Relaxed structures: HfZr2VN4

In HfZr2VN4, the spins of the V atoms were started parallel, alternating in sign from one plane of V to the next, or absent. Indices refer to the conventional cell of the ordered crystal (C2). The atoms, the lattice and the sizes of the moments relaxed in each state.

HfZr2VN4 (C2), spins ferromagnetic, relaxed in r2SCAN:
{"group": "C2", "cell": {"a": 6.417, "b": 12.644, "c": 5.527, "beta": 125.43}, "sites": [["Hf", "2a", 0, 0.7503, 0], ["Hf", "2b", 0, 0.621, 0.5], ["N", "4c", 0.2435, 0.7487, 0.4934], ["N", "4c", 0.2438, 0.6236, 0.9947], ["N", "4c", 0.2462, 0.8765, 0.0001], ["N", "4c", 0.247, 0.5016, 0.5001], ["V", "2a", 0, 0, 0], ["V", "2a", 0, 0.4985, 0], ["Zr", "2a", 0, 0.2505, 0], ["Zr", "2b", 0, 0.1215, 0.5], ["Zr", "2b", 0, 0.3781, 0.5], ["Zr", "2b", 0, 0.8793, 0.5]]}

HfZr2VN4 (C2), spins ferromagnetic, relaxed in PBEsol:
{"group": "C2", "cell": {"a": 6.3, "b": 12.525, "c": 5.465, "beta": 125.16}, "sites": [["Hf", "2a", 0, 0.7503, 0], ["Hf", "2b", 0, 0.6213, 0.5], ["N", "4c", 0.2445, 0.749, 0.4944], ["N", "4c", 0.2446, 0.6208, 0.9957], ["N", "4c", 0.2464, 0.8794, 0.9999], ["N", "4c", 0.2473, 0.5016, 0.5002], ["V", "2a", 0, 0.4981, 0], ["V", "2a", 0, 0.9986, 0], ["Zr", "2a", 0, 0.2507, 0], ["Zr", "2b", 0, 0.1214, 0.5], ["Zr", "2b", 0, 0.3784, 0.5], ["Zr", "2b", 0, 0.8796, 0.5]]}

HfZr2VN4 (C2), spins ferromagnetic, relaxed in HISS:
{"group": "C2", "cell": {"a": 6.384, "b": 12.684, "c": 5.503, "beta": 125.4}, "sites": [["Hf", "2a", 0, 0.2502, 0], ["Hf", "2b", 0, 0.121, 0.5], ["N", "4c", 0.2445, 0.2486, 0.4939], ["N", "4c", 0.2454, 0.1263, 0.9957], ["N", "4c", 0.2474, 0.3737, 0.0004], ["N", "4c", 0.2477, 0.0014, 0.5], ["V", "2a", 0, 0.5, 0], ["V", "2a", 0, 0.9998, 0], ["Zr", "2a", 0, 0.7504, 0], ["Zr", "2b", 0, 0.3787, 0.5], ["Zr", "2b", 0, 0.6217, 0.5], ["Zr", "2b", 0, 0.8778, 0.5]]}

HfZr2VN4 (C2), spins ferromagnetic, relaxed in HSE06:
{"group": "C2", "cell": {"a": 6.392, "b": 12.653, "c": 5.51, "beta": 125.41}, "sites": [["Hf", "2a", 0, 0.2503, 0], ["Hf", "2b", 0, 0.1209, 0.5], ["N", "4c", 0.2447, 0.2488, 0.4943], ["N", "4c", 0.2453, 0.125, 0.9958], ["N", "4c", 0.2473, 0.3751, 0.0003], ["N", "4c", 0.2477, 0.0013, 0.5], ["V", "2a", 0, 0.5001, 0], ["V", "2a", 0, 0.9993, 0], ["Zr", "2a", 0, 0.7505, 0], ["Zr", "2b", 0, 0.379, 0.5], ["Zr", "2b", 0, 0.6214, 0.5], ["Zr", "2b", 0, 0.878, 0.5]]}

HfZr2VN4 (C2), spins alternating (110) planes, relaxed in r2SCAN:
{"group": "C2", "cell": {"a": 6.377, "b": 12.708, "c": 5.515, "beta": 125.24}, "sites": [["Hf", "2a", 0, 0.2502, 0], ["Hf", "2b", 0, 0.1222, 0.5], ["N", "4c", 0.2428, 0.2485, 0.493], ["N", "4c", 0.2438, 0.1233, 0.9946], ["N", "4c", 0.246, 0.3769, 0.9999], ["N", "4c", 0.2473, 0.0014, 0.5], ["V", "2a", 0, 0.5006, 0], ["V", "2a", 0, 0.9995, 0], ["Zr", "2a", 0, 0.7504, 0], ["Zr", "2b", 0, 0.3773, 0.5], ["Zr", "2b", 0, 0.6236, 0.5], ["Zr", "2b", 0, 0.876, 0.5]]}

HfZr2VN4 (C2), spins alternating (110) planes, relaxed in PBEsol:
{"group": "C2", "cell": {"a": 6.304, "b": 12.539, "c": 5.464, "beta": 125.18}, "sites": [["Hf", "2a", 0, 0.2501, 0], ["Hf", "2b", 0, 0.122, 0.5], ["N", "4c", 0.2438, 0.2489, 0.4935], ["N", "4c", 0.2447, 0.1206, 0.9956], ["N", "4c", 0.2464, 0.3795, 0.9999], ["N", "4c", 0.2473, 0.0012, 0.4999], ["V", "2a", 0, 0.0001, 0], ["V", "2a", 0, 0.4989, 0], ["Zr", "2a", 0, 0.7505, 0], ["Zr", "2b", 0, 0.3783, 0.5], ["Zr", "2b", 0, 0.6226, 0.5], ["Zr", "2b", 0, 0.8771, 0.5]]}

HfZr2VN4 (C2), spins alternating (110) planes, relaxed in HISS:
{"group": "C2", "cell": {"a": 6.365, "b": 12.716, "c": 5.499, "beta": 125.29}, "sites": [["Hf", "2a", 0, 0.7503, 0], ["Hf", "2b", 0, 0.6226, 0.5], ["N", "4c", 0.2442, 0.7486, 0.4942], ["N", "4c", 0.2452, 0.6258, 0.9956], ["N", "4c", 0.2472, 0.8745, 0.0001], ["N", "4c", 0.248, 0.5013, 0.5001], ["V", "2a", 0, 0.0005, 0], ["V", "2a", 0, 0.4997, 0], ["Zr", "2a", 0, 0.2505, 0], ["Zr", "2b", 0, 0.1241, 0.5], ["Zr", "2b", 0, 0.3755, 0.5], ["Zr", "2b", 0, 0.8766, 0.5]]}

HfZr2VN4 (C2), spins alternating (110) planes, relaxed in HSE06:
{"group": "C2", "cell": {"a": 6.365, "b": 12.699, "c": 5.503, "beta": 125.27}, "sites": [["Hf", "2a", 0, 0.7503, 0], ["Hf", "2b", 0, 0.6224, 0.5], ["N", "4c", 0.2443, 0.7487, 0.4943], ["N", "4c", 0.2451, 0.6246, 0.9957], ["N", "4c", 0.2471, 0.8756, 0.0001], ["N", "4c", 0.248, 0.5011, 0.5], ["V", "2a", 0, 0.0006, 0], ["V", "2a", 0, 0.4997, 0], ["Zr", "2a", 0, 0.2504, 0], ["Zr", "2b", 0, 0.1238, 0.5], ["Zr", "2b", 0, 0.3757, 0.5], ["Zr", "2b", 0, 0.8769, 0.5]]}

HfZr2VN4 (C2), no spin, relaxed in r2SCAN:
{"group": "C2", "cell": {"a": 6.343, "b": 12.635, "c": 5.495, "beta": 125.24}, "sites": [["Hf", "2a", 0, 0.7507, 0], ["Hf", "2b", 0, 0.6204, 0.5], ["N", "4c", 0.2425, 0.7489, 0.4906], ["N", "4c", 0.2448, 0.6233, 0.9952], ["N", "4c", 0.2476, 0.8771, 0], ["N", "4c", 0.2483, 0.5023, 0.5038], ["V", "2a", 0, 0.5033, 0], ["V", "2a", 0, 0.9899, 0], ["Zr", "2a", 0, 0.2513, 0], ["Zr", "2b", 0, 0.1201, 0.5], ["Zr", "2b", 0, 0.38, 0.5], ["Zr", "2b", 0, 0.8812, 0.5]]}

HfZr2VN4 (C2), no spin, relaxed in PBEsol:
{"group": "C2", "cell": {"a": 6.29, "b": 12.528, "c": 5.456, "beta": 125.19}, "sites": [["Hf", "2a", 0, 0.2505, 0], ["Hf", "2b", 0, 0.1211, 0.5], ["N", "4c", 0.2436, 0.2491, 0.4925], ["N", "4c", 0.2454, 0.1212, 0.9959], ["N", "4c", 0.2472, 0.3792, 0], ["N", "4c", 0.2479, 0.0017, 0.5017], ["V", "2a", 0, 0.0014, 0], ["V", "2a", 0, 0.4936, 0], ["Zr", "2a", 0, 0.7511, 0], ["Zr", "2b", 0, 0.3801, 0.5], ["Zr", "2b", 0, 0.621, 0.5], ["Zr", "2b", 0, 0.8789, 0.5]]}

HfZr2VN4 (C2), no spin, relaxed in HISS:
{"group": "C2", "cell": {"a": 6.324, "b": 12.56, "c": 5.474, "beta": 125.23}, "sites": [["Hf", "2a", 0, 0.7539, 0], ["Hf", "2b", 0, 0.619, 0.5], ["N", "4c", 0.2383, 0.6247, 0.9963], ["N", "4c", 0.246, 0.7492, 0.496], ["N", "4c", 0.2461, 0.3747, 0.9998], ["N", "4c", 0.2486, 0.0009, 0.4918], ["V", "2a", 0, 0.003, 0], ["V", "2a", 0, 0.4999, 0], ["Zr", "2a", 0, 0.2443, 0], ["Zr", "2b", 0, 0.1186, 0.5], ["Zr", "2b", 0, 0.3807, 0.5], ["Zr", "2b", 0, 0.8816, 0.5]]}

HfZr2VN4 (C2), no spin, relaxed in HSE06:
{"group": "C2", "cell": {"a": 6.327, "b": 12.608, "c": 5.472, "beta": 125.28}, "sites": [["Hf", "2a", 0, 0.245, 0], ["Hf", "2b", 0, 0.8801, 0.5], ["N", "4c", 0.241, 0.9966, 0.4878], ["N", "4c", 0.2447, 0.6241, 0.0002], ["N", "4c", 0.2475, 0.2513, 0.4915], ["N", "4c", 0.2477, 0.3757, 0.0033], ["V", "2a", 0, 0.0182, 0], ["V", "2a", 0, 0.4949, 0], ["Zr", "2a", 0, 0.7493, 0], ["Zr", "2b", 0, 0.1185, 0.5], ["Zr", "2b", 0, 0.3809, 0.5], ["Zr", "2b", 0, 0.6179, 0.5]]}
